Relaxed structures: MoRhP

One point defect at a time was put into MoRhP: Rh vacancy; P-on-Rh antisite. The perfect cell has 24 atoms. Its lattice was held, and the atoms relaxed.

MoRhP (Pnma), relaxed in r2SCAN:
{"group": "Pnma", "cell": {"a": 5.948, "b": 3.918, "c": 6.978}, "sites": [["Mo", "4c", 0.0333, 0.25, 0.1637], ["P", "4c", 0.2489, 0.25, 0.8851], ["Rh", "4c", 0.1373, 0.25, 0.5725]]}

MoRhP (Pnma), relaxed in PBEsol:
{"group": "Pnma", "cell": {"a": 5.895, "b": 3.895, "c": 6.966}, "sites": [["Mo", "4c", 0.0317, 0.25, 0.1662], ["P", "4c", 0.2479, 0.25, 0.8853], ["Rh", "4c", 0.1383, 0.25, 0.5723]]}

A neutral Rh vacancy in MoRhP (Pnma), 24-atom cell, relaxed in r2SCAN:
23
Lattice="-5.9475 3.9182 0 5.9475 3.9182 0 0 -3.9182 -6.9779" pbc="T T T"
Rh 3.748 0.98 -6.479
P -4.397 0.98 -6.197
P 1.433 0.98 -6.204
Mo -0.238 -0.974 -5.779
Mo -0.238 2.933 -5.779
Mo -3.084 2.901 -4.655
Mo 2.863 2.977 -4.655
P -1.55 0.98 -4.439
P 4.497 0.98 -4.311
Rh 0.797 0.98 -4.007
Rh 0.863 4.898 -3.999
Rh -0.786 -0.981 -2.968
Rh -0.786 2.94 -2.968
P 1.532 2.926 -2.694
P -4.416 2.951 -2.694
Mo -2.725 0.98 -2.346
Mo 3.23 0.98 -2.343
Mo 0.094 4.898 -1.177
Mo 0.126 0.98 -1.116
P 4.419 2.826 -0.756
P -1.528 3.051 -0.756
Rh 2.124 2.913 -0.471
Rh -3.824 2.964 -0.471

A neutral Rh vacancy in MoRhP (Pnma), 24-atom cell, relaxed in PBEsol:
23
Lattice="-5.8949 3.8952 0 5.8949 3.8952 0 0 -3.8952 -6.9662" pbc="T T T"
Rh 3.728 0.974 -6.472
P -4.333 0.974 -6.179
P 1.425 0.974 -6.185
Mo -0.221 -0.966 -5.759
Mo -0.221 2.913 -5.759
Mo -3.067 2.889 -4.662
Mo 2.828 2.954 -4.662
P -1.54 0.974 -4.461
P 4.451 0.974 -4.302
Rh 0.793 0.974 -3.988
Rh 0.857 4.869 -3.989
Rh -0.792 -0.972 -2.964
Rh -0.792 2.92 -2.964
P -4.38 2.934 -2.686
P 1.515 2.909 -2.686
Mo -2.715 0.974 -2.338
Mo 3.185 0.974 -2.322
Mo 0.101 4.869 -1.183
Mo 0.132 0.974 -1.124
P 4.384 2.808 -0.753
P -1.51 3.035 -0.753
Rh -3.794 2.942 -0.47
Rh 2.101 2.901 -0.47

A neutral P-on-Rh antisite in MoRhP (Pnma), 24-atom cell, relaxed in r2SCAN:
24
Lattice="-5.9475 3.9182 0 5.9475 3.9182 0 0 -3.9182 -6.9779" pbc="T T T"
P -1.728 0.98 -6.58
Rh 3.733 0.98 -6.379
P 1.47 0.98 -6.198
P -4.503 0.98 -6.15
Mo -0.317 -0.936 -5.952
Mo -0.317 2.895 -5.952
Mo -3.046 2.642 -4.75
Mo 2.901 3.235 -4.75
P 4.391 0.98 -4.197
P -1.439 0.98 -4.062
Rh 0.914 0.98 -4.022
Rh 0.774 4.898 -3.993
Rh -0.812 -0.992 -3.005
Rh -0.812 2.951 -3.005
P -4.425 2.944 -2.732
P 1.522 2.933 -2.732
Mo -2.868 0.98 -2.2
Mo -2.686 4.898 -2.039
Mo 0.185 4.898 -1.165
Mo 0.216 0.98 -1.125
P -1.598 2.798 -0.907
P 4.349 3.079 -0.907
Rh -3.9 2.916 -0.468
Rh 2.047 2.961 -0.468

A neutral P-on-Rh antisite in MoRhP (Pnma), 24-atom cell, relaxed in PBEsol:
24
Lattice="-5.8949 3.8952 0 5.8949 3.8952 0 0 -3.8952 -6.9662" pbc="T T T"
P -1.778 0.974 -6.513
Rh 3.717 0.974 -6.402
P -4.457 0.974 -6.151
P 1.457 0.974 -6.188
Mo -0.292 -0.936 -5.902
Mo -0.292 2.884 -5.902
Mo -3.031 2.719 -4.729
Mo 2.864 3.124 -4.729
P 4.347 0.974 -4.215
P -1.442 0.974 -4.086
Rh 0.9 0.974 -4.017
Rh 0.791 4.869 -3.996
Rh -0.805 -0.989 -3.006
Rh -0.805 2.937 -3.006
P -4.382 2.929 -2.715
P 1.513 2.914 -2.715
Mo -2.835 0.974 -2.209
Mo 3.202 0.974 -2.09
Mo 0.148 4.869 -1.151
Mo 0.202 0.974 -1.147
P -1.552 2.796 -0.895
P 4.343 3.047 -0.895
Rh -3.854 2.906 -0.468
Rh 2.041 2.937 -0.468
